Relaxed structures: SnGeSeTe

Biaxial strain was applied to SnGeSeTe in the (100) plane. Positive strain is tensile. Indices refer to the conventional cell of the ordered crystal (Pmc21). The atoms and the rest of the lattice relaxed, so that the only stress is the imposed one.

SnGeSeTe (Pmc21), relaxed in r2SCAN+rVV10 (VASP):
{"group": "Pmc2_1", "cell": {"a": 4.13, "b": 4.578, "c": 11.795}, "sites": [["Ge", "2a", 0, 0.171, 0.6345], ["Se", "2a", 0, 0.2302, 0.8463], ["Sn", "2b", 0.5, 0.3745, 0.3849], ["Te", "2b", 0.5, 0.2351, 0.1343]]}

SnGeSeTe (Pmc21), relaxed in rev-vdW-DF2 (VASP):
{"group": "Pmc2_1", "cell": {"a": 4.22, "b": 4.419, "c": 11.91}, "sites": [["Ge", "2a", 0, 0.1826, 0.6376], ["Se", "2a", 0, 0.2207, 0.8501], ["Sn", "2b", 0.5, 0.3564, 0.3825], ["Te", "2b", 0.5, 0.247, 0.1298]]}

SnGeSeTe (Pmc21), relaxed in LDA (CP2K):
{"group": "Pmc2_1", "cell": {"a": 4.141, "b": 4.321, "c": 11.683}, "sites": [["Ge", "2a", 0, 0.1893, 0.6384], ["Se", "2a", 0, 0.2226, 0.8512], ["Sn", "2b", 0.5, 0.3523, 0.3818], ["Te", "2b", 0.5, 0.2459, 0.1286]]}

SnGeSeTe (Pmc21), -2% biaxial strain in the (100) plane, relaxed in r2SCAN+rVV10 (VASP):
{"group": "Pmc2_1", "cell": {"a": 4.176, "b": 4.487, "c": 11.559}, "sites": [["Ge", "2a", 0, 0.1794, 0.6323], ["Se", "2a", 0, 0.2333, 0.8475], ["Sn", "2b", 0.5, 0.3665, 0.3877], ["Te", "2b", 0.5, 0.2314, 0.1325]]}

SnGeSeTe (Pmc21), -2% biaxial strain in the (100) plane, relaxed in rev-vdW-DF2 (VASP):
{"group": "Pmc2_1", "cell": {"a": 4.269, "b": 4.33, "c": 11.672}, "sites": [["Ge", "2a", 0, 0.1962, 0.6362], ["Se", "2a", 0, 0.2293, 0.8518], ["Sn", "2b", 0.5, 0.339, 0.3843], ["Te", "2b", 0.5, 0.2403, 0.1277]]}

SnGeSeTe (Pmc21), -2% biaxial strain in the (100) plane, relaxed in LDA (CP2K):
{"group": "Pmc2_1", "cell": {"a": 4.191, "b": 4.235, "c": 11.448}, "sites": [["Ge", "2a", 0, 0.2004, 0.637], ["Se", "2a", 0, 0.2299, 0.853], ["Sn", "2b", 0.5, 0.3364, 0.3834], ["Te", "2b", 0.5, 0.2411, 0.1266]]}

SnGeSeTe (Pmc21), -1% biaxial strain in the (100) plane, relaxed in r2SCAN+rVV10 (VASP):
{"group": "Pmc2_1", "cell": {"a": 4.152, "b": 4.532, "c": 11.677}, "sites": [["Ge", "2a", 0, 0.1754, 0.6332], ["Se", "2a", 0, 0.2315, 0.8467], ["Sn", "2b", 0.5, 0.3711, 0.3866], ["Te", "2b", 0.5, 0.2331, 0.1334]]}

SnGeSeTe (Pmc21), -1% biaxial strain in the (100) plane, relaxed in rev-vdW-DF2 (VASP):
{"group": "Pmc2_1", "cell": {"a": 4.243, "b": 4.375, "c": 11.791}, "sites": [["Ge", "2a", 0, 0.1929, 0.6369], ["Se", "2a", 0, 0.2274, 0.8509], ["Sn", "2b", 0.5, 0.3452, 0.3834], ["Te", "2b", 0.5, 0.2409, 0.1288]]}

SnGeSeTe (Pmc21), -1% biaxial strain in the (100) plane, relaxed in LDA (CP2K):
{"group": "Pmc2_1", "cell": {"a": 4.165, "b": 4.278, "c": 11.565}, "sites": [["Ge", "2a", 0, 0.1948, 0.6376], ["Se", "2a", 0, 0.2262, 0.852], ["Sn", "2b", 0.5, 0.3446, 0.3827], ["Te", "2b", 0.5, 0.2435, 0.1276]]}

SnGeSeTe (Pmc21), +1% biaxial strain in the (100) plane, relaxed in r2SCAN+rVV10 (VASP):
{"group": "Pmc2_1", "cell": {"a": 4.109, "b": 4.624, "c": 11.912}, "sites": [["Ge", "2a", 0, 0.1677, 0.6355], ["Se", "2a", 0, 0.2299, 0.8457], ["Sn", "2b", 0.5, 0.3774, 0.3834], ["Te", "2b", 0.5, 0.2356, 0.1354]]}

SnGeSeTe (Pmc21), +1% biaxial strain in the (100) plane, relaxed in rev-vdW-DF2 (VASP):
{"group": "Pmc2_1", "cell": {"a": 4.199, "b": 4.463, "c": 12.029}, "sites": [["Ge", "2a", 0, 0.1774, 0.6384], ["Se", "2a", 0, 0.2174, 0.8492], ["Sn", "2b", 0.5, 0.3637, 0.3815], ["Te", "2b", 0.5, 0.2493, 0.1309]]}

SnGeSeTe (Pmc21), +1% biaxial strain in the (100) plane, relaxed in LDA (CP2K):
{"group": "Pmc2_1", "cell": {"a": 4.119, "b": 4.365, "c": 11.799}, "sites": [["Ge", "2a", 0, 0.183, 0.6392], ["Se", "2a", 0, 0.2186, 0.8504], ["Sn", "2b", 0.5, 0.3605, 0.3808], ["Te", "2b", 0.5, 0.2491, 0.1296]]}

SnGeSeTe (Pmc21), +2% biaxial strain in the (100) plane, relaxed in r2SCAN+rVV10 (VASP):
{"group": "Pmc2_1", "cell": {"a": 4.091, "b": 4.67, "c": 12.03}, "sites": [["Ge", "2a", 0, 0.1657, 0.6368], ["Se", "2a", 0, 0.2302, 0.8451], ["Sn", "2b", 0.5, 0.3795, 0.3816], ["Te", "2b", 0.5, 0.2353, 0.1365]]}

SnGeSeTe (Pmc21), +2% biaxial strain in the (100) plane, relaxed in rev-vdW-DF2 (VASP):
{"group": "Pmc2_1", "cell": {"a": 4.178, "b": 4.507, "c": 12.148}, "sites": [["Ge", "2a", 0, 0.1715, 0.6395], ["Se", "2a", 0, 0.2138, 0.8487], ["Sn", "2b", 0.5, 0.3707, 0.3799], ["Te", "2b", 0.5, 0.2523, 0.1319]]}

SnGeSeTe (Pmc21), +2% biaxial strain in the (100) plane, relaxed in LDA (CP2K):
{"group": "Pmc2_1", "cell": {"a": 4.098, "b": 4.408, "c": 11.916}, "sites": [["Ge", "2a", 0, 0.1761, 0.6403], ["Se", "2a", 0, 0.214, 0.8497], ["Sn", "2b", 0.5, 0.3688, 0.3796], ["Te", "2b", 0.5, 0.2528, 0.1305]]}

SnGeSeTe (Pmc21), +2% biaxial strain in the (100) plane, other dimensions held, relaxed in r2SCAN+rVV10 (VASP):
{"group": "Pmc2_1", "cell": {"a": 4.13, "b": 4.67, "c": 12.03}, "sites": [["Ge", "2a", 0, 0.1662, 0.6371], ["Se", "2a", 0, 0.232, 0.8453], ["Sn", "2b", 0.5, 0.3794, 0.3811], ["Te", "2b", 0.5, 0.2332, 0.1365]]}

SnGeSeTe (Pmc21), +2% biaxial strain in the (100) plane, other dimensions held, relaxed in rev-vdW-DF2 (VASP):
{"group": "Pmc2_1", "cell": {"a": 4.22, "b": 4.507, "c": 12.148}, "sites": [["Ge", "2a", 0, 0.1711, 0.6401], ["Se", "2a", 0, 0.2148, 0.8491], ["Sn", "2b", 0.5, 0.3713, 0.3791], ["Te", "2b", 0.5, 0.2512, 0.1317]]}

SnGeSeTe (Pmc21), +2% biaxial strain in the (100) plane, other dimensions held, relaxed in LDA (CP2K):
{"group": "Pmc2_1", "cell": {"a": 4.141, "b": 4.408, "c": 11.916}, "sites": [["Ge", "2a", 0, 0.1757, 0.6409], ["Se", "2a", 0, 0.2166, 0.8503], ["Sn", "2b", 0.5, 0.3674, 0.3784], ["Te", "2b", 0.5, 0.2519, 0.1304]]}
